Crystal record: SmCo4B4 (P42/n)

The starting structure is Materials Project mp-1105839.

Method
VASP relaxed the atoms and the lattice in PBE, with PBE PAW potentials (B, Co, Sm_3), a 520 eV cutoff, Gaussian smearing of 0.1 eV and 4×4×7 k-points along the computed cell's own vectors. The spins are collinear and spin–orbit coupling is left out, so no moment has an orbital part. An atom's moment is the part within a sphere round it, so the atoms' moments needn't add up to the cell's.

Computing times, on virtual CPUs of a shared server
Method | k-points | Work | Runs | Total CPU time
PBE (VASP) | 4×4×7 | 1 cell of 18 atoms, relaxed | 4 | 43 min
A total includes any relaxation, mostly from another method's geometry, and further runs for band edges, spin states, other properties or references, whose cells and meshes can differ.

The 4f electrons of Sm are frozen in the core, as in Sm³⁺, so no computed moment includes theirs. By Hund's rules the free ion has 0.71 μB, from spin and orbit together, and a crystal's field can lower that. The PBE formation energy is against the pure elements, each relaxed by the same method, and has no fitted corrections. In a test on known compounds, such values lay typically 0.05 eV per atom from measured enthalpies, and over 0.18 in one case of ten. It doesn't show whether the crystal is stable against other compounds.

Results
Net spin moment of the 18-atom cell, without the 4f electrons of Sm: PBE gives 0.00 μB
Formation energy: PBE gives −0.489 eV/atom
Volume: PBE gives 10.37 Å³ per atom

In PBE the state given has no atom with a moment of 0.1 μB or more, and no gap or one of under 0.1 eV. Its spins started with sizes of 2.5 μB on Co. The crystal was first relaxed from a start with parallel spins, and two other patterns of signs were then tried at that geometry. Both ended with much the same moments as the first. An order that wasn't tried may lie lower. The relaxation kept the symmetry of the atoms and their starting spins. Any distortions of under 0.02 Å were then averaged out.

Structure
The crystal is tetragonal (P42/n). Its 18-atom cell in extended XYZ format, in Å:
18
Lattice="7.0092 0 0 0 7.0092 0 0 0 3.7981" pbc="T T T"
B 4.642 5.591 0.397
B 2.367 1.418 0.397
B 2.087 5.872 2.296
B 4.922 1.137 2.296
B 5.872 4.922 1.502
B 1.137 2.087 1.502
B 1.418 4.642 3.401
B 5.591 2.367 3.401
Co 0.996 2.688 3.39
Co 6.013 4.321 3.39
Co 6.192 2.509 1.491
Co 0.817 4.5 1.491
Co 2.509 0.817 2.308
Co 4.5 6.192 2.308
Co 4.321 0.996 0.409
Co 2.688 6.013 0.409
Sm 0 0 0
Sm 3.505 3.505 1.899

Spin moments in μB, without the 4f electrons of Sm, in the same order of atoms:
PBE: 0.00 0.00 0.00 0.00 0.00 0.00 0.00 0.00 0.00 0.00 0.00 0.00 0.00 0.00 0.00 0.00 0.00 0.00